Crystal record: Sb3SeS2 (P1)

This crystal was derived from SbSe (Imm2) by replacing 66.7% of the Se by S in an ordered pattern.

Structure relaxed by rev-vdW-DF2 in the program VASP. Also run on that structure: the hybrid HSE06+D3(BJ) (VASP).

Computing times, on virtual CPUs of a shared Intel Xeon server
Method | k-points | One run
rev-vdW-DF2 (VASP) | 6×6×4 | 2.4 min on 6 CPUs
r2SCAN+D3(BJ) (VASP) | 6×6×4 | 4.4 min on 6 CPUs
OFR2 (VASP) | 6×6×4 | 3.1 min on 6 CPUs
HSE06+D3(BJ) (VASP) | 6×6×4 | 37 min on 16 CPUs
One run is the wall time to compute the 12-atom cell from scratch, at fixed geometry with those k-points, plus any analysis of its bands, orbitals and charges, which differs between methods. HSE06+D3(BJ) (VASP) takes its exact exchange from every second k-point along each axis.

The formation energy's elemental references include the S8 molecule. HSE06+D3(BJ) tends to make a metal's bands too wide and its moments too large, so a GGA is often nearer to measurement. The density of states is a broadened average over interpolated bands, and can be 20% or more from the value at the Fermi level itself.

The crystal is triclinic (P1). Its primitive cell in POSCAR format:
Sb3SeS2
1.0
4.0591 3.8826 0.0019
2.0409 1.9263 -6.9567
-4.0265 7.7307 0.0234
S Se Sb
4 2 6
Direct
0.3117 0.2709 0.0251
0.6375 0.2715 0.3617
0.2495 0.7295 0.6904
0.5764 0.7262 0.0273
0.9781 0.2883 0.691
0.9328 0.7128 0.3548
0.1131 0.7848 0.9963
0.4325 0.7852 0.3317
0.7774 0.7846 0.6732
0.2293 0.2156 0.3307
0.5518 0.2145 0.6664
0.8962 0.2161 0.008

Property | Method and value
Formation energy (eV/atom) | rev-vdW-DF2 gives −0.186
Volume per atom (Å³) | rev-vdW-DF2 gives 27.26
Density of states within 0.4 eV of E_F (states/eV per atom) | rev-vdW-DF2 gives 0.15, HSE06+D3(BJ) gives 0.06

It has no band gap in rev-vdW-DF2, and the states at the Fermi level are mainly Sb p and S p. It has none in HSE06+D3(BJ) either. With 9×9×5 k-points in place of 6×6×4, rev-vdW-DF2 gives a density of states within 0.4 eV of E_F of 0.17 states/eV per atom.

Its rev-vdW-DF2 energy of mixing from SbSe and SbS in the Imm2 structure is +5 meV/atom.